Relaxed structures: SrSiO3

In SrSiO3, one Sr atom in 8 was replaced by Ti or Zr. All runs used one cell of 40 atoms, in which the atoms and the lattice relaxed.

Ti substituting for Sr in SrSiO3 (Pm-3m), 1 in 8, spin-polarized, relaxed in PBEsol (doubtful: the result may have an error that comes from the set-up or the analysis):
40
Lattice="7.2922 0 -0.0049 0 7.2911 0 -0.0049 0 7.3013" pbc="T T T"
Sr 3.656 3.643 0.003
Sr 7.264 3.643 -0.003
Sr 3.697 7.289 0.002
O 1.697 7.289 1.742
Si 1.796 1.835 1.829
O 3.612 1.781 1.816
Si 5.499 1.794 1.786
O 7.285 1.874 1.838
O 1.839 3.643 1.807
O 5.428 3.643 1.815
O 7.285 5.413 1.838
Si 1.796 5.452 1.829
O 3.612 5.506 1.816
Si 5.499 5.493 1.786
O 5.498 7.289 1.813
O 1.803 1.809 3.648
Sr 3.68 3.643 3.632
Sr 7.245 3.643 3.645
O 1.803 5.477 3.648
Sr 3.656 7.289 3.633
Sr 7.26 7.289 3.625
O 5.463 1.815 3.651
O 5.463 5.471 3.651
Si 1.826 1.844 5.444
Si 1.826 5.442 5.444
O -0.003 1.73 5.523
Si 5.48 1.788 5.499
O 3.617 1.853 5.477
O 1.765 3.643 5.475
O 5.502 3.643 5.473
O 3.617 5.434 5.477
Si 5.48 5.499 5.499
O -0.003 5.556 5.523
O 1.832 7.289 5.492
O 5.4 7.289 5.451
Ti 0.558 7.289 7.148
O 1.761 1.775 7.292
O 5.445 1.831 7.296
O 1.761 5.511 7.292
O 5.445 5.455 7.296

Zr substituting for Sr in SrSiO3 (Pm-3m), 1 in 8, spin-polarized, relaxed in PBEsol:
{"group": "Pm-3m", "cell": {"a": 7.315}, "sites": [["O", "12i", 0, 0.2455, 0.2455], ["O", "12j", 0.2492, 0.2492, 0.5], ["Si", "8g", 0.2498, 0.2498, 0.2498], ["Sr", "1b", 0.5, 0.5, 0.5], ["Sr", "3c", 0, 0.5, 0.5], ["Sr", "3d", 0, 0, 0.5], ["Zr", "1a", 0, 0, 0]]}

Zr substituting for Sr in SrSiO3 (Pm-3m), 1 in 8, spin-polarized, relaxed in r2SCAN:
{"group": "Pm-3m", "cell": {"a": 7.317}, "sites": [["O", "12i", 0, 0.2472, 0.2472], ["O", "12j", 0.2495, 0.2495, 0.5], ["Si", "8g", 0.2497, 0.2497, 0.2497], ["Sr", "1b", 0.5, 0.5, 0.5], ["Sr", "3c", 0, 0.5, 0.5], ["Sr", "3d", 0, 0, 0.5], ["Zr", "1a", 0, 0, 0]]}
